Crystal record: WCo4Ga3 (P4/mmm)

WCo4Ga3 was derived from CrCo4Ga3 (P4/mmm) by replacing Cr by W.

How was it computed?
PBEsol: plane-wave DFT (our DFT code), gave the structure
HSE06: hybrid DFT (our DFT code), relaxed for itself
PET-OMat-S: machine-learned potential, relaxed for itself
r2SCAN: meta-GGA DFT (our DFT code), relaxed for itself

Computing times, on virtual CPUs of a shared AMD EPYC server
Method | k-points | One run
PBEsol (our DFT code) | 13×13×3 | 28 s on 1 CPU
r2SCAN (our DFT code) | 13×13×3 | 26 s on 1 CPU
OFR2 (VASP) | 13×13×3 | not given
HSE06 (our DFT code) | 11×11×3 | 29 s on 6 CPUs
PET-OMat-S | n/a | under 1 s on 1 CPU
One run is the wall time to compute the 8-atom cell from scratch, at fixed geometry with those k-points, plus any analysis of its bands, orbitals and charges, which differs between methods.

The properties listed below are for a state with no moment on Co. HSE06 tends to make a metal's bands too wide and its moments too large, so a GGA is often nearer to measurement. The density of states is a broadened average over interpolated bands, and can be 20% or more from the value at the Fermi level itself. A review of the runs doubts the formation energy and density of states from HSE06 (our DFT code), as a missing or small moment may come from starting with too little spin, or none.

Where are the atoms?
{"space_group": "P4/mmm (No. 123)", "abc_angstrom": [2.743, 2.743, 12.473], "angles": [90, 90, 90], "sites": [["W", "1a", 0, 0, 0], ["Co", "2h", 0.5, 0.5, 0.1393], ["Co", "2h", 0.5, 0.5, 0.3804], ["Ga", "1b", 0, 0, 0.5], ["Ga", "2g", 0, 0, 0.2597]]}

What does the calculation predict?
Property | Method and value
Formation energy (eV/atom) | PBEsol gives −0.255, HSE06 gives 0.065, PET-OMat-S gives −0.199, r2SCAN gives −0.091
Volume per atom (Å³) | PBEsol gives 11.73, HSE06 gives 11.68, PET-OMat-S gives 12.24, r2SCAN gives 11.79
Bulk modulus (GPa) | PBEsol gives 226, PET-OMat-S gives 195, r2SCAN gives 228
Density of states at E_F (states/eV per atom) | PBEsol gives 0.61, HSE06 gives 0.18, r2SCAN gives 0.57
Shear modulus (GPa) | PBEsol gives 94, PET-OMat-S gives 89, r2SCAN gives 103
Debye temperature from elasticity (K) | PBEsol gives 426, PET-OMat-S gives 416, r2SCAN gives 446

It has no band gap in PBEsol, and the states at the Fermi level are mainly Co d. It has none in HSE06 either.

What is known of its stability?
At 0 K, PBEsol finds no imaginary vibration at the zone centre.